Relaxed structures: NiO

Biaxial strain was applied to NiO in the (0001) plane. Positive strain is tensile. The atoms and the rest of the lattice relaxed, so that the only stress is the imposed one.

NiO (R-3m), +1% biaxial strain in the (0001) plane, spin-polarized, relaxed in PBEsol (GPAW):
{"group": "R-3m", "cell": {"a": 2.955, "c": 6.999}, "sites": [["Ni", "3a", 0, 0, 0], ["O", "3b", 0, 0, 0.5]]}

NiO (R-3m), +2% biaxial strain in the (0001) plane, spin-polarized, relaxed in PBEsol (GPAW):
{"group": "R-3m", "cell": {"a": 2.984, "c": 6.909}, "sites": [["Ni", "3a", 0, 0, 0], ["O", "3b", 0, 0, 0.5]]}

NiO (R-3m), +3% biaxial strain in the (0001) plane, spin-polarized, relaxed in PBEsol (GPAW):
{"group": "R-3m", "cell": {"a": 3.013, "c": 6.821}, "sites": [["Ni", "3a", 0, 0, 0], ["O", "3b", 0, 0, 0.5]]}

NiO (R-3m), +3% biaxial strain in the (0001) plane, other dimensions held, spin-polarized, relaxed in PBEsol (GPAW):
{"group": "R-3m", "cell": {"a": 3.013, "c": 7.091}, "sites": [["Ni", "3a", 0, 0, 0], ["O", "3b", 0, 0, 0.5]]}
